Trigonal GaAlAsBi from first principles

The starting structure is that of GaAs (F-43m), with 1/2 of the As replaced by Bi and 1/2 of the Ga replaced by Al in one ordered arrangement.

We optimised the atoms and lattice with plane-wave LDA, keeping the symmetry. For comparison we relaxed it with the machine-learned potential PET-OMat-S and r2SCAN.

Computing times, on virtual CPUs of a shared Intel Xeon (Granite Rapids) server
Method | k-points | One run
LDA | 10×10×10 | 90 s on 1 CPU
r2SCAN | 10×10×10 | 2.3 min on 1 CPU
PET-OMat-S | n/a | under 1 s on 1 CPU
One run is the wall time to compute the 4-atom cell from scratch, at fixed geometry with those k-points, plus any analysis of its bands, orbitals and charges, which differs between methods.

The density of states is a broadened average over interpolated bands, and can be 20% or more from the value at the Fermi level itself.

data_GaAlAsBi
_symmetry_space_group_name_H-M 'R3m'
_symmetry_Int_Tables_number 160
_cell_length_a 4.206
_cell_length_b 4.206
_cell_length_c 20.715
_cell_angle_alpha 90
_cell_angle_beta 90
_cell_angle_gamma 120
loop_
_atom_site_label
_atom_site_fract_x
_atom_site_fract_y
_atom_site_fract_z
Al1 0 0 0.5077
Ga1 0 0 0.9933
As1 0 0 0.6255
Bi1 0 0 0.1235

Property | LDA | PET-OMat-S | r2SCAN
Formation energy (eV/atom) | −0.066 | −0.075 | −0.171
Volume per atom (Å³) | 26.45 | 28.67 | 27.40
Bulk modulus (GPa) | n/a | 45 | n/a
Density of states at E_F (states/eV per atom) | 0.09 | n/a | 0.05
Highest phonon at Γ (cm⁻¹) | 348 | 334 | n/a

It has no band gap in LDA.

At 0 K, LDA finds no imaginary vibration at the zone centre.